Relaxed structures from a DFT study of Y on Si's site in Si3N4 (P31c)

They can include metastable forms and reference structures, such as a clean host or a free molecule. Learned potentials proposed many of the starting structures, and made any amorphous part.

A periodic cell (N48Si35Y, charge +3), relaxed in HSE06:
84
Lattice="3.8763 -6.7139 5.6197 -7.7525 0 5.6197 -3.8763 -6.7139 -5.6197" pbc="T T T"
N -3.852 -6.683 -4.004
N -2.688 -8.858 -2.694
N -6.309 -6.719 -2.559
N -2.658 -4.549 -2.615
N -1.728 -11.254 -1.416
Si -3.55 -8.351 -1.343
N -1.014 -6.292 -1.284
N -4.891 -9.436 -1.217
N -3.859 -6.695 -1.178
N -8.761 -6.378 -1.243
Si -2.592 -5.517 -1.198
N -5.569 -4.404 -1.177
N -1.127 -2.625 -1.246
Si -5.505 -6.134 -1.141
N -1.178 -8.476 -0.509
Si -6.166 -9.578 0.006
Si -7.955 -7.273 0.01
Si -2.27 -2.889 0.023
N -2.323 -8.562 0.06
Si -0.276 -7.014 0.086
Si -5.185 -3.273 0.059
Y -3.169 -11.021 0.219
N -6.295 -6.783 0.226
N -2.659 -4.567 0.227
N -5.428 -9.049 1.513
N -8.758 -7.016 1.529
N -1.662 -2.284 1.542
Si 0.222 -11.662 1.626
N -1.277 -10.904 1.59
Si -10.297 -7.807 1.581
Si -5.46 -7.296 1.643
N -1.012 -6.909 1.61
N -5.007 -4.094 1.569
Si -1.597 -0.545 1.648
Si -2.488 -7.739 1.728
N -3.841 -6.7 1.658
Si -3.537 -4.99 1.662
N 0.043 -4.478 2.437
N -3.827 -11.198 2.517
N -7.736 -4.478 2.489
Si -5.208 -10.18 2.811
Si -7.941 -6.163 2.777
Si -6.161 -3.83 2.818
Si 1.63 -3.838 2.755
Si -1.291 -3.451 2.769
Si -4.071 -12.916 2.863
Si -2.207 -10.539 2.915
Si -0.148 -6.129 2.862
Si -9.076 -3.461 2.88
N -6.482 -11.314 3.018
N -2.613 -8.838 3.021
N 1.413 -6.848 3.001
N -6.313 -6.726 3.017
N -2.586 -4.578 3.037
N -6.527 -2.149 3.015
N -4.935 -9.356 4.339
Si 2.302 -6.207 4.342
N -5.559 -4.428 4.345
Si -6.444 -12.315 4.43
Si -3.472 -8.371 4.45
N -0.938 -6.299 4.418
Si -5.49 -6.156 4.427
Si -7.396 -1.725 4.444
N -3.841 -6.695 4.454
Si -2.533 -5.553 4.46
N 0.034 -8.959 5.322
N -3.837 -2.237 5.285
Si -0.211 -7.309 5.648
Si -5.194 -3.277 5.59
Si -5.666 -9.871 5.738
N -6.553 -11.26 5.814
N -2.574 -8.797 5.837
N -6.341 -6.867 5.784
N 1.416 -6.66 5.836
N -6.446 -2.103 5.803
N -2.577 -4.561 5.863
N -4.993 -4.1 7.099
N -5.459 -9.067 7.17
Si -5.482 -7.326 7.235
N -1.001 -7.004 7.175
N -3.867 -6.712 7.246
Si -2.538 -7.824 7.278
Si -3.541 -5.012 7.252
N -3.837 -6.75 10.054

A periodic cell (N48Si35Y, charge +2, net moment 1 μB), relaxed in HSE06:
84
Lattice="3.8763 -6.7139 5.6197 -7.7525 0 5.6197 -3.8763 -6.7139 -5.6197" pbc="T T T"
N -3.846 -6.687 -4.008
N -2.633 -8.84 -2.659
N -6.316 -6.715 -2.565
N -2.653 -4.539 -2.618
N -1.725 -11.282 -1.426
Si -3.456 -8.322 -1.265
N -8.768 -6.38 -1.252
N -1.015 -6.27 -1.296
N -4.857 -9.407 -1.203
N -3.857 -6.669 -1.194
Si -5.496 -6.133 -1.151
Si -2.572 -5.512 -1.197
N -5.584 -4.401 -1.167
N -1.13 -2.623 -1.25
N -0.99 -8.716 -0.331
Si -6.15 -9.567 -0.002
Si -7.954 -7.268 0.004
Si -0.328 -7.114 0.037
Si -2.27 -2.883 0.03
N -2.351 -8.657 0.108
Si -5.188 -3.27 0.062
Y -3.117 -10.97 0.223
N -6.296 -6.779 0.216
N -2.662 -4.556 0.228
N -5.443 -9.039 1.518
N -8.755 -7.002 1.519
N -1.654 -2.278 1.549
Si 0.226 -11.666 1.634
N -1.277 -10.933 1.619
Si -10.286 -7.808 1.596
Si -5.465 -7.283 1.641
N -1.044 -6.889 1.583
N -5 -4.086 1.573
Si -1.594 -0.54 1.647
Si -2.5 -7.772 1.674
N -3.847 -6.698 1.657
Si -3.526 -4.992 1.663
N 0.051 -4.461 2.445
N -3.831 -11.192 2.511
N -7.732 -4.465 2.466
Si -5.212 -10.175 2.805
Si -7.953 -6.146 2.786
Si -0.17 -6.124 2.83
Si -6.163 -3.83 2.815
Si 1.641 -3.828 2.769
Si -1.273 -3.429 2.792
Si -4.076 -12.907 2.855
Si -2.211 -10.53 2.925
Si -9.074 -3.459 2.867
N -6.483 -11.317 3.015
N -2.621 -8.832 3.022
N 1.389 -6.857 2.983
N -6.32 -6.71 3.01
N -2.581 -4.558 3.042
N -6.525 -2.144 3.016
N -4.956 -9.347 4.333
Si 2.285 -6.226 4.327
N -5.566 -4.423 4.347
Si -6.454 -12.316 4.429
Si -3.481 -8.365 4.444
N -0.947 -6.305 4.402
Si -5.509 -6.157 4.433
Si -7.396 -1.726 4.447
N -3.85 -6.687 4.455
Si -2.534 -5.549 4.454
N 0.031 -8.952 5.328
N -3.832 -2.235 5.279
Si -0.213 -7.297 5.639
Si -5.191 -3.273 5.59
Si -5.744 -9.833 5.716
N -6.562 -11.265 5.812
N -2.582 -8.794 5.836
N -6.368 -6.889 5.764
N 1.418 -6.666 5.831
N -6.447 -2.103 5.811
N -2.579 -4.554 5.857
N -4.992 -4.095 7.098
N -5.474 -9.064 7.16
Si -5.507 -7.322 7.215
N -1.01 -6.996 7.168
N -3.882 -6.709 7.24
Si -3.542 -5.009 7.246
Si -2.548 -7.819 7.274
N -3.845 -6.756 10.046

A periodic cell (N48Si35Y, charge +1, net moment 2 μB), relaxed in HSE06:
84
Lattice="3.8763 -6.7139 5.6197 -7.7525 0 5.6197 -3.8763 -6.7139 -5.6197" pbc="T T T"
N -3.86 -6.703 -4.011
N -2.654 -8.842 -2.634
N -6.332 -6.709 -2.575
N -2.64 -4.556 -2.625
N -1.686 -11.255 -1.436
N -8.775 -6.385 -1.265
N -1.049 -6.358 -1.311
N -1.144 -2.62 -1.281
N -4.925 -9.396 -1.247
Si -3.49 -8.324 -1.204
N -3.886 -6.651 -1.222
Si -5.512 -6.123 -1.158
Si -2.589 -5.53 -1.205
N -5.607 -4.392 -1.166
Si -6.169 -9.568 -0.016
Si -7.964 -7.26 -0.002
Si -0.291 -7.094 0.016
Si -2.279 -2.886 0.004
Si -5.209 -3.257 0.054
Y -3.08 -10.895 0.226
N -2.646 -8.708 0.188
N -6.312 -6.764 0.217
N -2.66 -4.563 0.216
N -5.52 -9.034 1.525
N -8.766 -7.016 1.519
N -1.037 -6.984 1.544
N -1.668 -2.287 1.527
Si 0.236 -11.684 1.624
N -1.255 -10.921 1.641
Si -10.304 -7.824 1.612
Si -2.559 -7.838 1.614
Si -5.479 -7.283 1.641
N -5.006 -4.072 1.564
Si -1.607 -0.546 1.641
N -3.868 -6.685 1.677
Si -3.542 -4.998 1.651
N 0.032 -4.479 2.441
N -3.84 -11.178 2.502
N -7.737 -4.467 2.485
Si -4.087 -12.891 2.843
Si -5.221 -10.154 2.815
Si -0.19 -6.153 2.806
Si -7.968 -6.149 2.78
Si -6.17 -3.817 2.805
Si 1.621 -3.824 2.769
Si -9.091 -3.443 2.81
Si -1.296 -3.433 2.783
Si -2.22 -10.51 2.928
N -6.488 -11.31 3.022
N -2.633 -8.823 3.043
N 1.385 -6.841 2.995
N -6.332 -6.704 3.025
N -2.589 -4.579 3.023
N -6.535 -2.135 3.011
N -4.992 -9.341 4.335
Si 2.287 -6.205 4.333
N -5.551 -4.395 4.328
N -0.967 -6.327 4.377
Si -5.491 -6.12 4.422
Si -2.543 -5.56 4.444
Si -7.413 -1.722 4.443
Si -6.452 -12.306 4.45
Si -3.524 -8.385 4.451
N -3.859 -6.69 4.465
N 0.02 -8.951 5.317
N -7.574 -8.773 5.307
N -3.851 -2.225 5.269
Si -6.06 -9.682 5.63
Si -0.216 -7.289 5.626
Si -5.2 -3.26 5.588
N -6.554 -11.289 5.829
N -2.595 -8.785 5.84
N -6.346 -6.711 5.818
N 1.416 -6.667 5.823
N -2.603 -4.556 5.844
N -6.47 -2.11 5.813
N -5.52 -9.041 7.121
N -5.001 -4.078 7.098
Si -5.501 -7.307 7.232
N -1.015 -6.989 7.155
Si -2.553 -7.81 7.269
N -3.88 -6.697 7.254
Si -3.549 -4.995 7.252
N -3.849 -6.752 10.046

A periodic cell (N48Si35Y, net moment 1 μB), relaxed in HSE06:
84
Lattice="3.8763 -6.7139 5.6197 -7.7525 0 5.6197 -3.8763 -6.7139 -5.6197" pbc="T T T"
N -3.86 -6.7 -4.006
N -2.67 -8.841 -2.635
N -6.336 -6.708 -2.571
N -2.638 -4.556 -2.621
N -1.701 -11.263 -1.433
N -8.776 -6.38 -1.255
N -1.044 -6.359 -1.291
N -1.143 -2.62 -1.285
N -4.928 -9.392 -1.245
Si -3.489 -8.322 -1.197
N -3.881 -6.647 -1.217
Si -5.507 -6.121 -1.155
Si -2.565 -5.534 -1.199
N -5.61 -4.391 -1.156
Si -6.168 -9.566 -0.008
Si -7.963 -7.254 0.006
Si -0.265 -7.24 -0.016
Si -2.276 -2.886 0.002
Si -5.207 -3.253 0.06
Y -3.074 -10.895 0.229
N -2.659 -8.714 0.196
N -6.307 -6.765 0.219
N -2.663 -4.558 0.219
N -5.523 -9.031 1.532
N -8.762 -7.014 1.528
N -1.026 -7 1.527
N -1.668 -2.285 1.529
Si 0.236 -11.675 1.626
Si -10.302 -7.819 1.618
Si -2.543 -7.834 1.616
Si -5.475 -7.278 1.65
N -5.003 -4.07 1.568
Si -1.607 -0.543 1.644
N -1.27 -10.938 1.658
N -3.862 -6.685 1.678
Si -3.538 -4.999 1.653
N 0.034 -4.478 2.438
N -3.845 -11.173 2.504
N -7.737 -4.47 2.494
Si -4.092 -12.883 2.85
Si -5.226 -10.142 2.838
Si -7.968 -6.154 2.808
Si -0.188 -6.164 2.778
Si -6.171 -3.823 2.811
Si 1.622 -3.82 2.774
Si -9.093 -3.436 2.788
Si -1.29 -3.434 2.784
Si -2.229 -10.507 2.938
N -6.479 -11.321 3.021
N -2.634 -8.821 3.048
N 1.389 -6.843 2.99
N -6.316 -6.673 3.018
N -2.588 -4.574 3.026
N -6.526 -2.135 3.016
Si 2.28 -6.21 4.327
N -5.542 -4.389 4.333
N -4.979 -9.351 4.354
N -0.962 -6.326 4.368
Si -5.496 -6.122 4.444
Si -2.54 -5.563 4.443
Si -7.413 -1.72 4.442
Si -6.457 -12.29 4.466
Si -3.535 -8.393 4.459
N -3.854 -6.689 4.466
N -7.572 -8.794 5.086
N 0.023 -8.948 5.32
N -3.849 -2.22 5.274
Si -6.17 -9.617 5.607
Si -0.219 -7.286 5.623
Si -5.199 -3.257 5.593
N -6.575 -11.272 5.834
N -2.586 -8.778 5.844
N -6.337 -6.712 5.819
N 1.415 -6.671 5.825
N -2.601 -4.555 5.845
N -6.47 -2.104 5.816
N -5.512 -9.043 7.112
N -4.994 -4.068 7.106
Si -5.505 -7.319 7.215
N -1.013 -6.986 7.158
Si -2.554 -7.808 7.274
N -3.878 -6.696 7.259
Si -3.545 -4.997 7.256
N -3.85 -6.75 10.05

A periodic cell (N48Si35Y, charge -1), relaxed in HSE06:
84
Lattice="3.8763 -6.7139 5.6197 -7.7525 0 5.6197 -3.8763 -6.7139 -5.6197" pbc="T T T"
N -3.844 -6.765 -3.968
N -2.669 -8.912 -2.573
N -6.348 -6.698 -2.57
N -2.546 -4.614 -2.586
N -5.056 -9.331 -1.307
N -1.02 -6.363 -1.257
N -1.146 -2.636 -1.27
Si -3.614 -8.371 -1.176
N -3.899 -6.651 -1.213
N -8.799 -6.373 -1.248
Si -5.529 -6.103 -1.148
Si -2.55 -5.571 -1.148
N -5.679 -4.381 -1.146
Y -1.32 -10.124 -0.104
Si -6.175 -9.584 -0.003
Si -7.976 -7.247 0.01
Si -0.168 -7.185 0.007
Si -5.238 -3.242 0.045
Si -2.308 -2.878 0.005
N -6.333 -6.736 0.238
N -2.685 -4.559 0.232
N -2.857 -8.689 0.26
N -1.066 -7.019 1.507
N -1.686 -2.306 1.531
N -5.595 -9.016 1.55
Si -2.614 -7.799 1.642
N -8.772 -7.03 1.554
N -5.016 -4.046 1.558
Si 0.323 -11.771 1.728
Si -10.289 -7.88 1.663
Si -5.52 -7.279 1.67
N -3.917 -6.657 1.71
Si -3.573 -4.985 1.665
Si -1.625 -0.562 1.651
N -1.133 -10.988 1.844
N -0.049 -4.529 2.414
N -3.875 -11.18 2.502
N -7.723 -4.477 2.485
Si 1.528 -3.9 2.668
Si -4.104 -12.855 2.832
Si -5.219 -10.153 2.812
Si -7.974 -6.153 2.831
Si -0.247 -6.223 2.799
Si -6.169 -3.814 2.802
Si -1.351 -3.453 2.793
Si -9.061 -3.437 2.8
Si -2.314 -10.535 2.91
N -6.506 -11.31 3.029
N -2.654 -8.824 3.044
N 1.302 -6.969 3.015
N -2.636 -4.589 3.044
N -6.542 -2.136 3.032
N -6.333 -6.677 3.06
N 2.225 -4.719 3.931
N -4.958 -9.38 4.348
Si 2.217 -6.32 4.331
N -5.532 -4.376 4.308
N -1.034 -6.397 4.354
Si -6.486 -12.304 4.457
Si -3.539 -8.4 4.462
N -3.874 -6.701 4.486
Si -5.495 -6.102 4.471
Si -2.56 -5.576 4.466
Si -7.419 -1.734 4.469
N -7.513 -8.733 5.171
N -0.004 -8.942 5.323
N -3.857 -2.203 5.269
Si -6.136 -9.574 5.598
Si -0.229 -7.256 5.635
Si -5.185 -3.248 5.562
N -6.674 -11.252 5.826
N 1.429 -6.745 5.823
N -2.664 -4.557 5.846
N -6.478 -2.13 5.839
N -2.614 -8.774 5.862
N -6.307 -6.564 5.909
N -5.476 -9.048 7.116
N -5.023 -4.055 7.059
Si -5.516 -7.313 7.245
N -1.032 -6.995 7.171
Si -2.568 -7.803 7.288
N -3.894 -6.691 7.302
Si -3.585 -4.986 7.27
N -3.872 -6.778 10.078

A periodic cell (N48Si35Y, net moment 1 μB), relaxed in HSE06:
84
Lattice="3.8763 -6.7139 5.6197 -7.7525 0 5.6197 -3.8763 -6.7139 -5.6197" pbc="T T T"
N -3.851 -6.758 -3.97
N -2.653 -8.913 -2.567
N -6.352 -6.701 -2.572
N -2.574 -4.602 -2.587
N -5.054 -9.339 -1.298
N -1.047 -6.351 -1.264
N -1.149 -2.634 -1.253
Si -3.611 -8.383 -1.171
N -3.911 -6.666 -1.21
N -8.806 -6.375 -1.249
Si -5.538 -6.109 -1.153
Si -2.591 -5.562 -1.153
N -5.659 -4.385 -1.183
Y -1.2 -10.026 -0.169
Si -6.179 -9.591 -0.001
Si -7.987 -7.256 0.009
Si -0.251 -7.088 0.047
Si -5.237 -3.258 0.033
Si -2.315 -2.878 0.017
N -2.793 -8.685 0.241
N -6.346 -6.739 0.232
N -2.693 -4.562 0.235
N -5.586 -9.022 1.546
N -1.084 -6.997 1.54
N -1.69 -2.31 1.542
Si -2.628 -7.808 1.643
N -8.783 -7.028 1.553
N -5.032 -4.061 1.554
Si 0.302 -11.762 1.719
Si -10.298 -7.877 1.665
Si -5.526 -7.287 1.654
N -3.924 -6.666 1.705
Si -3.583 -4.991 1.665
Si -1.63 -0.569 1.656
N -1.15 -10.955 1.755
N -0.064 -4.528 2.416
N -3.879 -11.191 2.492
N -7.731 -4.485 2.496
Si 1.508 -3.906 2.684
Si -4.105 -12.863 2.83
Si -5.214 -10.163 2.8
Si -7.981 -6.158 2.822
Si -0.253 -6.207 2.833
Si -6.176 -3.817 2.803
Si -9.06 -3.45 2.838
Si -1.369 -3.456 2.801
Si -2.312 -10.543 2.87
N -6.528 -11.29 3.035
N -2.645 -8.832 3.032
N 1.309 -6.939 3.015
N -6.343 -6.694 3.048
N -2.65 -4.596 3.05
N -6.546 -2.141 3.041
N 2.172 -4.69 3.994
N -4.925 -9.398 4.344
N -5.551 -4.396 4.317
Si -6.484 -12.303 4.448
N -1.042 -6.403 4.369
Si 2.207 -6.302 4.364
Si -5.479 -6.114 4.421
Si -3.511 -8.409 4.454
N -3.874 -6.716 4.485
Si -2.564 -5.578 4.473
Si -7.422 -1.729 4.477
N -7.336 -8.584 5.208
N -0.01 -8.95 5.324
N -3.869 -2.219 5.29
Si -6.019 -9.603 5.634
Si -0.234 -7.268 5.645
Si -5.2 -3.263 5.574
N -6.675 -11.221 5.815
N 1.422 -6.768 5.831
N -6.486 -2.135 5.848
N -2.611 -8.787 5.861
N -6.316 -6.638 5.879
N -2.675 -4.563 5.852
N -5.439 -9.056 7.149
N -5.058 -4.11 7.062
N -1.037 -7.004 7.177
Si -2.562 -7.819 7.291
Si -5.495 -7.333 7.287
N -3.89 -6.702 7.302
Si -3.587 -4.997 7.269
N -3.879 -6.765 10.083

A periodic cell (N48Si35Y, charge +3), relaxed in DD-RSH-CAM:
84
Lattice="3.8763 -6.7139 5.6197 -7.7525 0 5.6197 -3.8763 -6.7139 -5.6197" pbc="T T T"
N -3.85 -6.687 -4.007
N -2.694 -8.86 -2.694
N -6.306 -6.709 -2.566
N -2.647 -4.556 -2.62
N -1.73 -11.264 -1.425
Si -3.556 -8.347 -1.345
N -1.015 -6.287 -1.28
N -4.895 -9.433 -1.215
N -3.86 -6.691 -1.185
N -8.758 -6.381 -1.246
Si -2.591 -5.515 -1.199
N -5.572 -4.401 -1.172
N -1.128 -2.624 -1.244
Si -5.505 -6.131 -1.144
N -1.194 -8.465 -0.497
Si -6.168 -9.58 0.01
Si -7.953 -7.272 0.012
Si -2.272 -2.888 0.027
N -2.333 -8.547 0.062
Si -0.278 -7.005 0.088
Si -5.185 -3.27 0.063
Y -3.136 -11.022 0.224
N -6.292 -6.789 0.22
N -2.671 -4.564 0.223
N -5.433 -9.05 1.517
N -8.756 -7.014 1.531
N -1.662 -2.285 1.545
Si 0.228 -11.668 1.628
N -1.269 -10.911 1.605
Si -10.294 -7.809 1.581
Si -5.462 -7.295 1.64
N -1.012 -6.906 1.61
N -5.008 -4.09 1.571
Si -1.595 -0.546 1.646
Si -2.491 -7.731 1.73
N -3.844 -6.697 1.656
Si -3.539 -4.989 1.661
N -3.824 -11.197 2.52
N -7.735 -4.476 2.502
N 0.039 -4.478 2.452
Si -5.205 -10.184 2.811
Si -7.943 -6.158 2.781
Si -6.162 -3.828 2.82
Si 1.625 -3.841 2.754
Si -1.294 -3.452 2.773
Si -4.069 -12.915 2.862
Si -2.205 -10.538 2.921
Si -0.148 -6.13 2.864
Si -9.074 -3.461 2.883
N -6.474 -11.325 3.011
N -2.621 -8.838 3.015
N 1.414 -6.844 2.99
N -6.311 -6.714 3.01
N -2.581 -4.586 3.033
N -6.537 -2.15 3.01
N -4.927 -9.369 4.343
Si 2.302 -6.214 4.333
N -5.557 -4.425 4.345
Si -6.441 -12.319 4.427
Si -3.471 -8.373 4.448
N -0.94 -6.304 4.418
Si -5.491 -6.154 4.423
Si -7.395 -1.725 4.444
N -3.844 -6.699 4.45
Si -2.535 -5.556 4.458
N 0.034 -8.957 5.339
N -3.836 -2.236 5.303
Si -5.192 -3.275 5.592
Si -5.656 -9.883 5.741
Si -0.21 -7.308 5.651
N -6.551 -11.265 5.811
N -2.568 -8.79 5.832
N -6.343 -6.87 5.778
N 1.42 -6.667 5.83
N -6.44 -2.097 5.799
N -2.592 -4.561 5.856
N -4.997 -4.099 7.1
N -5.457 -9.072 7.167
Si -5.484 -7.33 7.229
N -1.001 -7.003 7.176
N -3.87 -6.713 7.241
Si -3.545 -5.013 7.25
Si -2.539 -7.823 7.276
N -3.836 -6.751 10.049

A periodic cell (N48Si35Y, charge +2, net moment 1 μB), relaxed in DD-RSH-CAM:
84
Lattice="3.8763 -6.7139 5.6197 -7.7525 0 5.6197 -3.8763 -6.7139 -5.6197" pbc="T T T"
N -3.844 -6.691 -4.011
N -2.644 -8.843 -2.66
N -6.314 -6.704 -2.571
N -2.639 -4.545 -2.62
Si -3.463 -8.317 -1.266
N -8.762 -6.383 -1.253
N -1.02 -6.271 -1.296
N -4.862 -9.405 -1.202
N -3.861 -6.664 -1.2
Si -5.496 -6.129 -1.153
Si -2.575 -5.512 -1.197
N -5.584 -4.396 -1.164
N -1.132 -2.62 -1.247
N -1.011 -8.701 -0.322
Si -6.15 -9.569 0.005
Si -7.952 -7.269 0.007
Si -0.336 -7.105 0.038
Si -2.272 -2.881 0.034
N -2.368 -8.639 0.11
Si -5.186 -3.266 0.064
Y -3.077 -10.957 0.232
N -6.294 -6.784 0.21
N -2.674 -4.551 0.223
N -5.451 -9.037 1.525
N -8.754 -7.002 1.521
Si 0.237 -11.672 1.637
N -1.263 -10.939 1.64
Si -10.285 -7.811 1.597
Si -5.468 -7.28 1.639
N -1.048 -6.889 1.583
N -5.003 -4.082 1.574
N -1.653 -2.279 1.552
Si -1.592 -0.541 1.645
Si -2.508 -7.765 1.674
N -3.852 -6.694 1.657
Si -3.531 -4.989 1.661
N -3.826 -11.192 2.51
N -7.731 -4.464 2.481
N 0.045 -4.463 2.455
Si -5.206 -10.179 2.804
Si -7.956 -6.142 2.789
Si -0.174 -6.125 2.83
Si -6.163 -3.829 2.818
Si 1.632 -3.833 2.764
Si -1.276 -3.432 2.796
Si -4.074 -12.905 2.854
Si -2.211 -10.53 2.93
Si -9.07 -3.457 2.871
N -6.472 -11.328 3.008
N -2.628 -8.833 3.017
N 1.389 -6.852 2.97
N -6.32 -6.698 3.006
N -2.578 -4.567 3.037
N -6.535 -2.146 3.011
N 2.146 -4.582 4.178
N -4.943 -9.364 4.337
Si 2.284 -6.235 4.316
N -5.562 -4.42 4.348
Si -6.45 -12.322 4.426
Si -3.477 -8.366 4.442
N -0.948 -6.309 4.402
Si -5.509 -6.156 4.431
Si -7.396 -1.725 4.446
N -3.852 -6.69 4.452
Si -2.535 -5.551 4.452
N 0.032 -8.947 5.344
N -3.831 -2.235 5.297
Si -0.212 -7.292 5.643
Si -5.188 -3.273 5.594
Si -5.719 -9.853 5.721
N -6.554 -11.271 5.81
N -2.575 -8.787 5.832
N -6.373 -6.892 5.758
N 1.422 -6.669 5.826
N -2.593 -4.553 5.85
N -6.439 -2.096 5.805
N -4.995 -4.097 7.099
N -5.469 -9.069 7.157
Si -5.51 -7.326 7.206
N -1.01 -6.996 7.17
N -3.885 -6.711 7.235
Si -3.545 -5.011 7.244
Si -2.549 -7.818 7.272
N -3.844 -6.756 10.041

A periodic cell (N48Si35Y, charge +1, net moment 2 μB), relaxed in DD-RSH-CAM:
84
Lattice="3.8763 -6.7139 5.6197 -7.7525 0 5.6197 -3.8763 -6.7139 -5.6197" pbc="T T T"
N -3.858 -6.707 -4.015
N -2.668 -8.848 -2.639
N -6.33 -6.7 -2.581
N -2.628 -4.567 -2.63
N -1.697 -11.264 -1.444
N -8.773 -6.386 -1.263
N -1.047 -6.358 -1.309
N -1.145 -2.619 -1.278
N -4.93 -9.397 -1.246
Si -3.498 -8.324 -1.206
N -3.887 -6.651 -1.227
Si -5.511 -6.12 -1.16
Si -2.589 -5.532 -1.206
N -5.608 -4.389 -1.161
Si -6.171 -9.57 -0.011
Si -7.963 -7.26 0.001
Si -0.285 -7.08 0.021
Si -2.281 -2.886 0.007
Si -5.208 -3.255 0.058
Y -3.049 -10.886 0.235
N -2.657 -8.7 0.184
N -6.309 -6.77 0.211
N -2.671 -4.56 0.21
N -5.522 -9.034 1.529
N -8.764 -7.015 1.523
N -1.036 -6.984 1.544
N -1.669 -2.287 1.529
Si 0.239 -11.691 1.628
Si -10.303 -7.826 1.611
Si -2.563 -7.835 1.608
Si -5.479 -7.282 1.638
Si -3.546 -4.997 1.649
N -5.009 -4.068 1.567
Si -1.607 -0.546 1.639
N -1.249 -10.924 1.657
N -3.869 -6.683 1.674
N -3.838 -11.178 2.505
N -7.735 -4.465 2.502
N 0.025 -4.48 2.454
Si -4.086 -12.889 2.846
Si -5.219 -10.157 2.815
Si -0.193 -6.155 2.809
Si -7.965 -6.145 2.783
Si -6.169 -3.815 2.809
Si 1.613 -3.829 2.765
Si -9.088 -3.443 2.815
Si -1.301 -3.434 2.785
Si -2.221 -10.511 2.934
N -6.483 -11.318 3.014
N -2.643 -8.825 3.035
N 1.384 -6.836 2.986
N -6.328 -6.694 3.018
N -2.587 -4.587 3.018
N -6.545 -2.136 3.005
N -4.988 -9.346 4.336
Si 2.284 -6.21 4.325
N -5.549 -4.393 4.33
Si -6.452 -12.307 4.446
Si -3.522 -8.384 4.447
N -0.97 -6.331 4.379
Si -5.492 -6.118 4.422
Si -2.546 -5.562 4.442
Si -7.413 -1.72 4.44
N -3.861 -6.692 4.46
N 0.02 -8.95 5.332
N -7.557 -8.765 5.318
N -3.851 -2.224 5.287
Si -6.042 -9.693 5.636
Si -0.216 -7.289 5.629
Si -5.198 -3.259 5.59
N -6.564 -11.289 5.825
N -2.589 -8.778 5.834
N -6.342 -6.717 5.815
N 1.417 -6.673 5.817
N -2.617 -4.555 5.837
N -6.463 -2.102 5.806
N -5.517 -9.043 7.123
N -5.004 -4.077 7.098
Si -5.499 -7.308 7.228
N -1.015 -6.988 7.158
N -3.879 -6.697 7.25
Si -3.552 -4.996 7.248
Si -2.553 -7.809 7.266
N -3.85 -6.751 10.042

A periodic cell (N48Si35Y, net moment 1 μB), relaxed in DD-RSH-CAM:
84
Lattice="3.8763 -6.7139 5.6197 -7.7525 0 5.6197 -3.8763 -6.7139 -5.6197" pbc="T T T"
N -3.86 -6.703 -4.009
N -2.682 -8.846 -2.64
N -6.333 -6.698 -2.575
N -2.625 -4.565 -2.624
N -1.712 -11.275 -1.446
N -8.774 -6.38 -1.255
N -1.043 -6.361 -1.289
N -1.145 -2.618 -1.28
N -4.935 -9.394 -1.245
Si -3.499 -8.321 -1.2
N -3.882 -6.646 -1.221
Si -5.506 -6.12 -1.156
Si -2.564 -5.537 -1.199
N -5.609 -4.389 -1.151
Si -6.169 -9.569 -0.003
Si -7.962 -7.255 0.01
Si -0.256 -7.229 -0.012
Si -2.279 -2.885 0.005
Si -5.206 -3.25 0.063
Y -3.039 -10.886 0.238
N -2.672 -8.7 0.193
N -6.306 -6.771 0.213
N -2.674 -4.555 0.213
N -5.526 -9.031 1.535
N -8.762 -7.012 1.53
N -1.026 -7 1.526
N -1.669 -2.287 1.532
Si 0.242 -11.681 1.629
Si -10.302 -7.82 1.617
Si -2.548 -7.828 1.613
Si -5.477 -7.277 1.648
N -5.006 -4.067 1.57
Si -1.607 -0.545 1.643
N -1.261 -10.944 1.679
N -3.866 -6.681 1.674
Si -3.542 -4.998 1.651
N 0.027 -4.481 2.445
N -3.843 -11.174 2.507
N -7.736 -4.469 2.509
Si -5.223 -10.143 2.837
Si -7.967 -6.151 2.811
Si -0.19 -6.165 2.78
Si -6.171 -3.822 2.815
Si 1.611 -3.826 2.768
Si -9.09 -3.436 2.793
Si -1.294 -3.437 2.787
Si -4.092 -12.882 2.85
Si -2.23 -10.509 2.946
N -6.472 -11.328 3.015
N -2.643 -8.825 3.04
N 1.389 -6.837 2.979
N -6.314 -6.662 3.013
N -2.586 -4.582 3.02
N -6.537 -2.137 3.011
Si 2.276 -6.216 4.32
N -5.54 -4.386 4.334
N -4.976 -9.355 4.353
N -0.964 -6.331 4.368
Si -5.492 -6.119 4.44
Si -2.54 -5.564 4.441
Si -7.414 -1.718 4.44
Si -6.458 -12.292 4.463
Si -3.534 -8.392 4.454
N -3.853 -6.69 4.46
N -7.554 -8.784 5.103
N 0.022 -8.945 5.335
N -3.849 -2.22 5.292
Si -6.158 -9.621 5.611
Si -0.219 -7.283 5.627
Si -5.197 -3.256 5.596
N -6.581 -11.271 5.828
N -2.581 -8.771 5.838
N -6.328 -6.714 5.813
N 1.417 -6.677 5.822
N -2.615 -4.554 5.838
N -6.463 -2.097 5.809
N -5.509 -9.045 7.116
N -4.998 -4.071 7.106
Si -5.503 -7.32 7.21
N -1.013 -6.988 7.161
Si -2.555 -7.808 7.271
N -3.877 -6.696 7.255
Si -3.548 -4.998 7.254
N -3.853 -6.749 10.044
